Relaxed structures: Ta

Films of Ta with (110) faces were cut to different thicknesses. Each has the bulk's composition, and bare surfaces. The in-plane lattice was held at the bulk's, and all atoms relaxed.

The (110) surface of Ta (Im-3m), 4.6 Å film, relaxed in PBEsol (VASP):
2
Lattice="2.8413 0 0 -0.9471 2.6788 0 0 0 15.32" pbc="T T F"
Ta 0.947 1.339 6.596
Ta 0 0 8.724

The (110) surface of Ta (Im-3m), 9.3 Å film, relaxed in PBEsol (VASP):
4
Lattice="2.8413 0 0 -0.9471 2.6788 0 0 0 19.9599" pbc="T T F"
Ta 0.947 1.339 6.598
Ta 0 0 8.821
Ta 0.947 1.339 11.139
Ta 0 0 13.362

The (110) surface of Ta (Im-3m), 13.9 Å film, relaxed in PBEsol (VASP):
6
Lattice="2.8413 0 0 -0.9471 2.6788 0 0 0 24.5998" pbc="T T F"
Ta 0.947 1.339 6.594
Ta 0 0 8.823
Ta 0.947 1.339 11.141
Ta 0 0 13.459
Ta 0.947 1.339 15.777
Ta 0 0 18.006

The (110) surface of Ta (Im-3m), 18.6 Å film, relaxed in PBEsol (VASP):
8
Lattice="2.8413 0 0 -0.9471 2.6788 0 0 0 29.2398" pbc="T T F"
Ta 0.947 1.339 6.594
Ta 0 0 8.821
Ta 0.947 1.339 11.136
Ta 0 0 13.464
Ta 0.947 1.339 15.776
Ta 0 0 18.104
Ta 0.947 1.339 20.419
Ta 0 0 22.646
